Orthorhombic Ti2NbAl5 from first principles

The starting structure is that of Ti3Al5 (Pmmm), with 1/3 of the Ti replaced by Nb in one ordered arrangement.

Method
VASP relaxed the cell in PBEsol, with PBE PAW potentials (Al, Ti_sv, Nb_sv), a 450 eV cutoff, Gaussian smearing of 0.1 eV. A copy was also relaxed with the machine-learned potential PET-OMAD-S.

Computing times, on virtual CPUs of a shared server
Method | k-points | One run
PBEsol (VASP) | 11×10×5 | 3.8 min on 1 CPU
revTPSS (VASP) | 11×10×5 | 4.6 min on 4 CPUs
PET-OMAD-S | n/a | under 1 s on 1 CPU
One run is the wall time to compute the 8-atom cell from scratch, at fixed geometry with those k-points, plus any analysis of its bands, orbitals and charges, which differs between methods.

The density of states is a broadened average over interpolated bands, and can be 20% or more from the value at the Fermi level itself.

Structure
{"space_group": "Pmm2 (No. 25)", "abc_angstrom": [3.88, 3.998, 8.116], "angles": [90, 90, 90], "sites": [["Al", "1a", 0, 0, 0.0025], ["Al", "1a", 0, 0, 0.4974], ["Al", "1d", 0.5, 0.5, 0.4966], ["Al", "1c", 0.5, 0, 0.2416], ["Al", "1c", 0.5, 0, 0.7615], ["Ti", "1b", 0, 0.5, 0.2654], ["Ti", "1d", 0.5, 0.5, 0.002], ["Nb", "1b", 0, 0.5, 0.733]]}

Properties
Property | PBEsol | PET-OMAD-S
Formation energy (eV/atom) | −0.393 | −0.387
Volume per atom (Å³) | 15.74 | 15.75
Bulk modulus (GPa) | n/a | 113
Density of states at E_F (states/eV per atom) | 0.49 | n/a

It has no band gap in PBEsol, and the states at the Fermi level are mainly Ti d and Nb d.

Stability
At 0 K, PET-OMAD-S finds no imaginary vibration in a supercell of 32 atoms.